Relaxed structures: MgCd2O3

Biaxial strain was applied to MgCd2O3 in the (0001) plane. Positive strain is tensile. Indices refer to the conventional cell of the ordered crystal (P-3m1). The atoms and the rest of the lattice relaxed, so that the only stress is the imposed one.

MgCd2O3 (P-3m1), relaxed in r2SCAN (VASP):
{"group": "P-3m1", "cell": {"a": 3.202, "c": 8.027}, "sites": [["Cd", "2d", "1/3", "2/3", 0.3227], ["Mg", "1a", 0, 0, 0], ["O", "1b", 0, 0, 0.5], ["O", "2d", "1/3", "2/3", 0.8594]]}

MgCd2O3 (P-3m1), relaxed in PBEsol (VASP):
{"group": "P-3m1", "cell": {"a": 3.199, "c": 8.001}, "sites": [["Cd", "2d", "1/3", "2/3", 0.323], ["Mg", "1a", 0, 0, 0], ["O", "1b", 0, 0, 0.5], ["O", "2d", "1/3", "2/3", 0.859]]}

MgCd2O3 (P-3m1), relaxed in N12 (VASP):
{"group": "P-3m1", "cell": {"a": 3.181, "c": 7.999}, "sites": [["Cd", "2d", "1/3", "2/3", 0.3223], ["Mg", "1a", 0, 0, 0], ["O", "1b", 0, 0, 0.5], ["O", "2d", "1/3", "2/3", 0.8606]]}

MgCd2O3 (P-3m1), -1.5% biaxial strain in the (0001) plane, relaxed in r2SCAN (VASP):
{"group": "P-3m1", "cell": {"a": 3.154, "c": 8.121}, "sites": [["Cd", "2d", "1/3", "2/3", 0.3223], ["Mg", "1a", 0, 0, 0], ["O", "1b", 0, 0, 0.5], ["O", "2d", "1/3", "2/3", 0.8601]]}

MgCd2O3 (P-3m1), -1.5% biaxial strain in the (0001) plane, relaxed in PBEsol (VASP):
{"group": "P-3m1", "cell": {"a": 3.151, "c": 8.101}, "sites": [["Cd", "2d", "1/3", "2/3", 0.3225], ["Mg", "1a", 0, 0, 0], ["O", "1b", 0, 0, 0.5], ["O", "2d", "1/3", "2/3", 0.8598]]}

MgCd2O3 (P-3m1), -1.5% biaxial strain in the (0001) plane, relaxed in N12 (VASP):
{"group": "P-3m1", "cell": {"a": 3.133, "c": 8.096}, "sites": [["Cd", "2d", "1/3", "2/3", 0.3219], ["Mg", "1a", 0, 0, 0], ["O", "1b", 0, 0, 0.5], ["O", "2d", "1/3", "2/3", 0.8615]]}

MgCd2O3 (P-3m1), -0.75% biaxial strain in the (0001) plane, relaxed in r2SCAN (VASP):
{"group": "P-3m1", "cell": {"a": 3.178, "c": 8.074}, "sites": [["Cd", "2d", "1/3", "2/3", 0.3225], ["Mg", "1a", 0, 0, 0], ["O", "1b", 0, 0, 0.5], ["O", "2d", "1/3", "2/3", 0.8598]]}

MgCd2O3 (P-3m1), -0.75% biaxial strain in the (0001) plane, relaxed in PBEsol (VASP):
{"group": "P-3m1", "cell": {"a": 3.175, "c": 8.051}, "sites": [["Cd", "2d", "1/3", "2/3", 0.3227], ["Mg", "1a", 0, 0, 0], ["O", "1b", 0, 0, 0.5], ["O", "2d", "1/3", "2/3", 0.8594]]}

MgCd2O3 (P-3m1), -0.75% biaxial strain in the (0001) plane, relaxed in N12 (VASP):
{"group": "P-3m1", "cell": {"a": 3.157, "c": 8.048}, "sites": [["Cd", "2d", "1/3", "2/3", 0.3221], ["Mg", "1a", 0, 0, 0], ["O", "1b", 0, 0, 0.5], ["O", "2d", "1/3", "2/3", 0.8611]]}

MgCd2O3 (P-3m1), +0.75% biaxial strain in the (0001) plane, relaxed in r2SCAN (VASP):
{"group": "P-3m1", "cell": {"a": 3.226, "c": 7.979}, "sites": [["Cd", "2d", "1/3", "2/3", 0.323], ["Mg", "1a", 0, 0, 0], ["O", "1b", 0, 0, 0.5], ["O", "2d", "1/3", "2/3", 0.859]]}

MgCd2O3 (P-3m1), +0.75% biaxial strain in the (0001) plane, relaxed in PBEsol (VASP):
{"group": "P-3m1", "cell": {"a": 3.223, "c": 7.951}, "sites": [["Cd", "2d", "1/3", "2/3", 0.3232], ["Mg", "1a", 0, 0, 0], ["O", "1b", 0, 0, 0.5], ["O", "2d", "1/3", "2/3", 0.8586]]}

MgCd2O3 (P-3m1), +0.75% biaxial strain in the (0001) plane, relaxed in N12 (VASP):
{"group": "P-3m1", "cell": {"a": 3.204, "c": 7.951}, "sites": [["Cd", "2d", "1/3", "2/3", 0.3225], ["Mg", "1a", 0, 0, 0], ["O", "1b", 0, 0, 0.5], ["O", "2d", "1/3", "2/3", 0.8602]]}

MgCd2O3 (P-3m1), +1.5% biaxial strain in the (0001) plane, relaxed in r2SCAN (VASP):
{"group": "P-3m1", "cell": {"a": 3.25, "c": 7.931}, "sites": [["Cd", "2d", "1/3", "2/3", 0.3232], ["Mg", "1a", 0, 0, 0], ["O", "1b", 0, 0, 0.5], ["O", "2d", "1/3", "2/3", 0.8586]]}

MgCd2O3 (P-3m1), +1.5% biaxial strain in the (0001) plane, relaxed in PBEsol (VASP):
{"group": "P-3m1", "cell": {"a": 3.247, "c": 7.9}, "sites": [["Cd", "2d", "1/3", "2/3", 0.3234], ["Mg", "1a", 0, 0, 0], ["O", "1b", 0, 0, 0.5], ["O", "2d", "1/3", "2/3", 0.8582]]}

MgCd2O3 (P-3m1), +1.5% biaxial strain in the (0001) plane, relaxed in N12 (VASP):
{"group": "P-3m1", "cell": {"a": 3.228, "c": 7.903}, "sites": [["Cd", "2d", "1/3", "2/3", 0.3227], ["Mg", "1a", 0, 0, 0], ["O", "1b", 0, 0, 0.5], ["O", "2d", "1/3", "2/3", 0.8598]]}

MgCd2O3 (P-3m1), +1.5% biaxial strain in the (0001) plane, other dimensions held, relaxed in r2SCAN (VASP):
{"group": "P-3m1", "cell": {"a": 3.25, "c": 8.027}, "sites": [["Cd", "2d", "1/3", "2/3", 0.3233], ["Mg", "1a", 0, 0, 0], ["O", "1b", 0, 0, 0.5], ["O", "2d", "1/3", "2/3", 0.8584]]}

MgCd2O3 (P-3m1), +1.5% biaxial strain in the (0001) plane, other dimensions held, relaxed in PBEsol (VASP):
{"group": "P-3m1", "cell": {"a": 3.247, "c": 8.001}, "sites": [["Cd", "2d", "1/3", "2/3", 0.3235], ["Mg", "1a", 0, 0, 0], ["O", "1b", 0, 0, 0.5], ["O", "2d", "1/3", "2/3", 0.8581]]}

MgCd2O3 (P-3m1), +1.5% biaxial strain in the (0001) plane, other dimensions held, relaxed in N12 (VASP):
{"group": "P-3m1", "cell": {"a": 3.228, "c": 7.999}, "sites": [["Cd", "2d", "1/3", "2/3", 0.3228], ["Mg", "1a", 0, 0, 0], ["O", "1b", 0, 0, 0.5], ["O", "2d", "1/3", "2/3", 0.8597]]}
